Hf5NbFe4 (P4/mmm)

The starting structure is a calculated one from the Alexandria database (agm006121567).

How was it computed?
Structure relaxed by r2SCAN in our DFT code. Also run on that structure: the hybrid HSE06 (our DFT code). Relaxed separately: PBEsol (our DFT code) and the machine-learned potential PET-OMat-S.

Computing times, on virtual CPUs of a shared AMD EPYC server
Method | k-points | One run
r2SCAN (our DFT code) | 9×9×2 | 56 s on 1 CPU
r2SCAN (VASP) | 9×9×2 | not given
PBEsol (our DFT code) | 9×9×2 | 47 s on 1 CPU
r2SCAN-L (VASP) | 9×9×2 | not given
r2SCAN (our DFT code, second run) | 9×9×2 | 55 s on 1 CPU
TM (VASP) | 9×9×2 | not given
HSE06 (our DFT code) | 9×9×2 | 49 s on 8 CPUs
PET-OMat-S | n/a | under 1 s on 1 CPU
One run is the wall time to compute the 10-atom cell from scratch, at fixed geometry with those k-points, plus any analysis of its bands, orbitals and charges, which differs between methods.

The properties listed below are for a state with no moment on Fe. HSE06 tends to make a metal's bands too wide and its moments too large, so a GGA is often nearer to measurement. The density of states is a broadened average over interpolated bands, and can be 20% or more from the value at the Fermi level itself.

Where are the atoms?
The crystal is tetragonal (P4/mmm). Its primitive cell in JSON:
{"lattice_angstrom": [[3.1327, 0.0, 0.0], [0.0, 3.1327, 0.0], [0.0, 0.0, 16.5029]], "species": ["Fe", "Fe", "Fe", "Fe", "Nb", "Hf", "Hf", "Hf", "Hf", "Hf"], "fractional": [[0.5, 0.5, 0.0944], [0.5, 0.5, 0.9056], [0.5, 0.5, 0.2835], [0.5, 0.5, 0.7165], [0.5, 0.5, 0.5], [0.0, 0.0, 0.0], [0.0, 0.0, 0.1892], [0.0, 0.0, 0.8108], [0.0, 0.0, 0.378], [0.0, 0.0, 0.622]]}

What is known of its stability?
At 0 K, PBEsol finds no imaginary vibration at the zone centre.

What does the calculation predict?
Property | r2SCAN | HSE06 | PBEsol | PET-OMat-S
Formation energy (eV/atom) | −0.066 | n/a | −0.249 | −0.244
Volume per atom (Å³) | 16.20 | n/a | 15.77 | 16.36
Bulk modulus (GPa) | n/a | n/a | 175 | 157
Density of states at E_F (states/eV per atom) | 0.38 | 0.27 | 0.54 | n/a
Shear modulus (GPa) | n/a | n/a | 75 | 70
Debye temperature from elasticity (K) | n/a | n/a | 323 | 314

It has no band gap in r2SCAN, and the states at the Fermi level are mainly Hf d and Fe d. It has none in HSE06 either.